Relaxed structures: PdAuSn8

Biaxial strain was applied to PdAuSn8 in the (001) plane. Positive strain is tensile. Indices refer to the conventional cell of the ordered crystal (C222). The atoms and the rest of the lattice relaxed, so that the only stress is the imposed one.

PdAuSn8 (C222), relaxed in r2SCAN (VASP):
{"group": "C222", "cell": {"a": 6.499, "b": 11.688, "c": 6.535}, "sites": [["Au", "2c", 0, 0.5, 0.5], ["Pd", "2a", 0, 0, 0], ["Sn", "8l", 0.1604, 0.1291, 0.673], ["Sn", "8l", 0.1721, 0.3732, 0.1614]]}

PdAuSn8 (C222), -0.75% biaxial strain in the (001) plane, relaxed in r2SCAN (VASP):
{"group": "C222", "cell": {"a": 6.451, "b": 11.6, "c": 6.571}, "sites": [["Au", "2c", 0, 0.5, 0.5], ["Pd", "2a", 0, 0, 0], ["Sn", "8l", 0.1587, 0.1292, 0.6733], ["Sn", "8l", 0.1703, 0.3733, 0.1617]]}

PdAuSn8 (C222), -0.75% biaxial strain in the (001) plane, relaxed in PBEsol (GPAW):
{"group": "C222", "cell": {"a": 6.407, "b": 11.404, "c": 6.523}, "sites": [["Au", "2c", 0, 0.5, 0.5], ["Pd", "2a", 0, 0, 0], ["Sn", "8l", 0.1558, 0.1295, 0.674], ["Sn", "8l", 0.1675, 0.3732, 0.1624]]}

PdAuSn8 (C222), -1.5% biaxial strain in the (001) plane, relaxed in r2SCAN (VASP):
{"group": "C222", "cell": {"a": 6.402, "b": 11.513, "c": 6.604}, "sites": [["Au", "2c", 0, 0.5, 0.5], ["Pd", "2a", 0, 0, 0], ["Sn", "8l", 0.1571, 0.1295, 0.6736], ["Sn", "8l", 0.1687, 0.3732, 0.1621]]}

PdAuSn8 (C222), -1.5% biaxial strain in the (001) plane, relaxed in PBEsol (GPAW):
{"group": "C222", "cell": {"a": 6.358, "b": 11.318, "c": 6.559}, "sites": [["Au", "2c", 0, 0.5, 0.5], ["Pd", "2a", 0, 0, 0], ["Sn", "8l", 0.1544, 0.1297, 0.6743], ["Sn", "8l", 0.166, 0.3731, 0.1628]]}

PdAuSn8 (C222), -2.25% biaxial strain in the (001) plane, relaxed in r2SCAN (VASP):
{"group": "C222", "cell": {"a": 6.353, "b": 11.425, "c": 6.639}, "sites": [["Au", "2c", 0, 0.5, 0.5], ["Pd", "2a", 0, 0, 0], ["Sn", "8l", 0.1556, 0.1297, 0.6739], ["Sn", "8l", 0.1671, 0.373, 0.1625]]}

PdAuSn8 (C222), -2.25% biaxial strain in the (001) plane, relaxed in PBEsol (GPAW):
{"group": "C222", "cell": {"a": 6.31, "b": 11.232, "c": 6.598}, "sites": [["Au", "2c", 0, 0.5, 0.5], ["Pd", "2a", 0, 0, 0], ["Sn", "8l", 0.1529, 0.1299, 0.6746], ["Sn", "8l", 0.1645, 0.373, 0.1631]]}

PdAuSn8 (C222), -2.25% biaxial strain in the (001) plane, other dimensions held, relaxed in r2SCAN (VASP):
{"group": "C222", "cell": {"a": 6.353, "b": 11.425, "c": 6.533}, "sites": [["Au", "2c", 0, 0.5, 0.5], ["Pd", "2a", 0, 0, 0], ["Sn", "8l", 0.1564, 0.1304, 0.6734], ["Sn", "8l", 0.1678, 0.3724, 0.1623]]}

PdAuSn8 (C222), -2.25% biaxial strain in the (001) plane, other dimensions held, relaxed in PBEsol (GPAW):
{"group": "C222", "cell": {"a": 6.31, "b": 11.232, "c": 6.487}, "sites": [["Au", "2c", 0, 0.5, 0.5], ["Pd", "2a", 0, 0, 0], ["Sn", "8l", 0.154, 0.1305, 0.6739], ["Sn", "8l", 0.1655, 0.3723, 0.1627]]}
